Crystal record: HfZrCN (Pmm2)

The starting structure is that of HfN (P6_3/mmc), with 1/2 of the Hf replaced by Zr and 1/2 of the N replaced by C in one ordered arrangement.

Method
Structure relaxed by r2SCAN in our DFT code. Relaxed separately: the hybrid HSE06 (our DFT code).

Computing times, on virtual CPUs of a shared AMD EPYC server
Method | k-points | One run
r2SCAN (our DFT code) | 11×7×7 | 92 s on 1 CPU
r2SCAN-L (VASP) | 11×7×7 | not given
r2SCAN+D3(BJ)-ATM+SOC (our DFT code) | 11×7×7 | 2.6 min on 2 CPUs
HSE06 (our DFT code) | 9×6×6 | 84 s on 4 CPUs
One run is the wall time to compute the 8-atom cell from scratch, at fixed geometry with those k-points, plus any analysis of its bands, orbitals and charges, which differs between methods.

The formation energy's elemental references include diamond-cubic C. The resistivity is only the part that phonons cause in a perfect, ordered crystal, by the Boltzmann equation with harmonic phonons and no thermal expansion. In tests, half of 74 compounds measured 1.1 to 2 times r2SCAN's value, or 1.2 to 2.1 times PBEsol's, in part from their defects. A quarter measured more, carbides often several times as much, and a few about a third less than was computed. Spin-orbit coupling is left out, and can matter with Hf: in tests with Ta, W, Re, Ir and Pt, leaving it out put the resistivity 4 to 36% low. The mean over directions is the inverse of the mean conductivity, and is near a polycrystal's value. HSE06 tends to make a metal's bands too wide and its moments too large, so a GGA is often nearer to measurement.

Structure
data_HfZrCN
_symmetry_space_group_name_H-M 'Pmm2'
_symmetry_Int_Tables_number 25
_cell_length_a 3.23
_cell_length_b 5.461
_cell_length_c 5.575
_cell_angle_alpha 90
_cell_angle_beta 90
_cell_angle_gamma 90
loop_
_atom_site_label
_atom_site_fract_x
_atom_site_fract_y
_atom_site_fract_z
C1 0.5 0.2463 0.4999
N1 0 0.246 0
Zr1 0 0.5 0.6681
Zr2 0.5 0.5 0.167
Hf1 0.5 0 0.8334
Hf2 0 0 0.3317

Properties
Property | Method and value
Formation energy (eV/atom) | r2SCAN gives −1.386, HSE06 gives −1.300
Volume per atom (Å³) | r2SCAN gives 12.29, HSE06 gives 12.19
Resistivity from phonons at 300 K (mean over directions), in μΩ cm | r2SCAN gives 41.2

It has no band gap in r2SCAN, and the states at the Fermi level are mainly Zr d and Hf d. It has none in HSE06 either.

Stability
At 0 K, r2SCAN finds no imaginary vibration in a supercell of 128 atoms.